Relaxed structures: WMoAs2Br2

Biaxial strain was applied to WMoAs2Br2 in the (0001) plane. Positive strain is tensile. The atoms and the rest of the lattice relaxed, so that the only stress is the imposed one.

WMoAs2Br2 (P3m1), relaxed in LDA (GPAW):
{"group": "P3m1", "cell": {"a": 3.223, "c": 12.817}, "sites": [["As", "1a", 0, 0, 0.3853], ["As", "1c", "2/3", "1/3", 0.8842], ["Br", "1a", 0, 0, 0.1137], ["Br", "1c", "2/3", "1/3", 0.6144], ["Mo", "1a", 0, 0, 0.7504], ["W", "1c", "2/3", "1/3", 0.252]]}

WMoAs2Br2 (P3m1), relaxed in r2SCAN+rVV10 (VASP):
{"group": "P3m1", "cell": {"a": 3.279, "c": 13.253}, "sites": [["As", "1a", 0, 0, 0.3809], ["As", "1c", "2/3", "1/3", 0.8805], ["Br", "1a", 0, 0, 0.1179], ["Br", "1c", "2/3", "1/3", 0.6176], ["Mo", "1a", 0, 0, 0.7508], ["W", "1c", "2/3", "1/3", 0.2524]]}

WMoAs2Br2 (P3m1), -2% biaxial strain in the (0001) plane, relaxed in r2SCAN+D3(BJ) (VASP):
{"group": "P3m1", "cell": {"a": 3.214, "c": 13.315}, "sites": [["As", "1a", 0, 0, 0.3825], ["As", "1c", "2/3", "1/3", 0.8815], ["Br", "1a", 0, 0, 0.116], ["Br", "1c", "2/3", "1/3", 0.6165], ["Mo", "1a", 0, 0, 0.751], ["W", "1c", "2/3", "1/3", 0.2525]]}

WMoAs2Br2 (P3m1), -2% biaxial strain in the (0001) plane, relaxed in rev-vdW-DF2 (VASP):
{"group": "P3m1", "cell": {"a": 3.211, "c": 13.327}, "sites": [["As", "1a", 0, 0, 0.3842], ["As", "1c", "2/3", "1/3", 0.8831], ["Br", "1a", 0, 0, 0.1144], ["Br", "1c", "2/3", "1/3", 0.6152], ["Mo", "1a", 0, 0, 0.7508], ["W", "1c", "2/3", "1/3", 0.2523]]}

WMoAs2Br2 (P3m1), -2% biaxial strain in the (0001) plane, relaxed in r2SCAN+rVV10 (VASP):
{"group": "P3m1", "cell": {"a": 3.213, "c": 13.4}, "sites": [["As", "1a", 0, 0, 0.3815], ["As", "1c", "2/3", "1/3", 0.8811], ["Br", "1a", 0, 0, 0.1171], ["Br", "1c", "2/3", "1/3", 0.617], ["Mo", "1a", 0, 0, 0.751], ["W", "1c", "2/3", "1/3", 0.2524]]}

WMoAs2Br2 (P3m1), -1% biaxial strain in the (0001) plane, relaxed in r2SCAN+D3(BJ) (VASP):
{"group": "P3m1", "cell": {"a": 3.247, "c": 13.246}, "sites": [["As", "1a", 0, 0, 0.3821], ["As", "1c", "2/3", "1/3", 0.8812], ["Br", "1a", 0, 0, 0.1164], ["Br", "1c", "2/3", "1/3", 0.6168], ["Mo", "1a", 0, 0, 0.7509], ["W", "1c", "2/3", "1/3", 0.2525]]}

WMoAs2Br2 (P3m1), -1% biaxial strain in the (0001) plane, relaxed in rev-vdW-DF2 (VASP):
{"group": "P3m1", "cell": {"a": 3.244, "c": 13.249}, "sites": [["As", "1a", 0, 0, 0.3839], ["As", "1c", "2/3", "1/3", 0.8829], ["Br", "1a", 0, 0, 0.1147], ["Br", "1c", "2/3", "1/3", 0.6155], ["Mo", "1a", 0, 0, 0.7507], ["W", "1c", "2/3", "1/3", 0.2523]]}

WMoAs2Br2 (P3m1), -1% biaxial strain in the (0001) plane, relaxed in r2SCAN+rVV10 (VASP):
{"group": "P3m1", "cell": {"a": 3.246, "c": 13.326}, "sites": [["As", "1a", 0, 0, 0.3812], ["As", "1c", "2/3", "1/3", 0.8808], ["Br", "1a", 0, 0, 0.1174], ["Br", "1c", "2/3", "1/3", 0.6173], ["Mo", "1a", 0, 0, 0.7509], ["W", "1c", "2/3", "1/3", 0.2524]]}

WMoAs2Br2 (P3m1), +1% biaxial strain in the (0001) plane, relaxed in r2SCAN+D3(BJ) (VASP):
{"group": "P3m1", "cell": {"a": 3.312, "c": 13.115}, "sites": [["As", "1a", 0, 0, 0.3813], ["As", "1c", "2/3", "1/3", 0.8806], ["Br", "1a", 0, 0, 0.1173], ["Br", "1c", "2/3", "1/3", 0.6176], ["Mo", "1a", 0, 0, 0.7508], ["W", "1c", "2/3", "1/3", 0.2525]]}

WMoAs2Br2 (P3m1), +1% biaxial strain in the (0001) plane, relaxed in rev-vdW-DF2 (VASP):
{"group": "P3m1", "cell": {"a": 3.31, "c": 13.106}, "sites": [["As", "1a", 0, 0, 0.3832], ["As", "1c", "2/3", "1/3", 0.8822], ["Br", "1a", 0, 0, 0.1156], ["Br", "1c", "2/3", "1/3", 0.6162], ["Mo", "1a", 0, 0, 0.7505], ["W", "1c", "2/3", "1/3", 0.2522]]}

WMoAs2Br2 (P3m1), +1% biaxial strain in the (0001) plane, relaxed in r2SCAN+rVV10 (VASP):
{"group": "P3m1", "cell": {"a": 3.312, "c": 13.185}, "sites": [["As", "1a", 0, 0, 0.3805], ["As", "1c", "2/3", "1/3", 0.8802], ["Br", "1a", 0, 0, 0.1182], ["Br", "1c", "2/3", "1/3", 0.6179], ["Mo", "1a", 0, 0, 0.7508], ["W", "1c", "2/3", "1/3", 0.2523]]}

WMoAs2Br2 (P3m1), +2% biaxial strain in the (0001) plane, relaxed in r2SCAN+D3(BJ) (VASP):
{"group": "P3m1", "cell": {"a": 3.345, "c": 13.052}, "sites": [["As", "1a", 0, 0, 0.3809], ["As", "1c", "2/3", "1/3", 0.8802], ["Br", "1a", 0, 0, 0.1177], ["Br", "1c", "2/3", "1/3", 0.6179], ["Mo", "1a", 0, 0, 0.7507], ["W", "1c", "2/3", "1/3", 0.2525]]}

WMoAs2Br2 (P3m1), +2% biaxial strain in the (0001) plane, relaxed in rev-vdW-DF2 (VASP):
{"group": "P3m1", "cell": {"a": 3.342, "c": 13.04}, "sites": [["As", "1a", 0, 0, 0.3828], ["As", "1c", "2/3", "1/3", 0.8819], ["Br", "1a", 0, 0, 0.116], ["Br", "1c", "2/3", "1/3", 0.6166], ["Mo", "1a", 0, 0, 0.7505], ["W", "1c", "2/3", "1/3", 0.2522]]}

WMoAs2Br2 (P3m1), +2% biaxial strain in the (0001) plane, relaxed in LDA (GPAW):
{"group": "P3m1", "cell": {"a": 3.287, "c": 12.677}, "sites": [["As", "1a", 0, 0, 0.3845], ["As", "1c", "2/3", "1/3", 0.8836], ["Br", "1a", 0, 0, 0.1145], ["Br", "1c", "2/3", "1/3", 0.6152], ["Mo", "1a", 0, 0, 0.7503], ["W", "1c", "2/3", "1/3", 0.2519]]}

WMoAs2Br2 (P3m1), +2% biaxial strain in the (0001) plane, relaxed in r2SCAN+rVV10 (VASP):
{"group": "P3m1", "cell": {"a": 3.345, "c": 13.122}, "sites": [["As", "1a", 0, 0, 0.3801], ["As", "1c", "2/3", "1/3", 0.8799], ["Br", "1a", 0, 0, 0.1187], ["Br", "1c", "2/3", "1/3", 0.6183], ["Mo", "1a", 0, 0, 0.7507], ["W", "1c", "2/3", "1/3", 0.2523]]}

WMoAs2Br2 (P3m1), +2% biaxial strain in the (0001) plane, other dimensions held, relaxed in r2SCAN+D3(BJ) (VASP):
{"group": "P3m1", "cell": {"a": 3.345, "c": 13.179}, "sites": [["As", "1a", 0, 0, 0.3799], ["As", "1c", "2/3", "1/3", 0.8792], ["Br", "1a", 0, 0, 0.1188], ["Br", "1c", "2/3", "1/3", 0.619], ["Mo", "1a", 0, 0, 0.7507], ["W", "1c", "2/3", "1/3", 0.2524]]}

WMoAs2Br2 (P3m1), +2% biaxial strain in the (0001) plane, other dimensions held, relaxed in rev-vdW-DF2 (VASP):
{"group": "P3m1", "cell": {"a": 3.342, "c": 13.188}, "sites": [["As", "1a", 0, 0, 0.3816], ["As", "1c", "2/3", "1/3", 0.8807], ["Br", "1a", 0, 0, 0.1173], ["Br", "1c", "2/3", "1/3", 0.6179], ["Mo", "1a", 0, 0, 0.7504], ["W", "1c", "2/3", "1/3", 0.2521]]}

WMoAs2Br2 (P3m1), +2% biaxial strain in the (0001) plane, other dimensions held, relaxed in r2SCAN+rVV10 (VASP):
{"group": "P3m1", "cell": {"a": 3.345, "c": 13.247}, "sites": [["As", "1a", 0, 0, 0.3791], ["As", "1c", "2/3", "1/3", 0.8788], ["Br", "1a", 0, 0, 0.1198], ["Br", "1c", "2/3", "1/3", 0.6193], ["Mo", "1a", 0, 0, 0.7506], ["W", "1c", "2/3", "1/3", 0.2523]]}
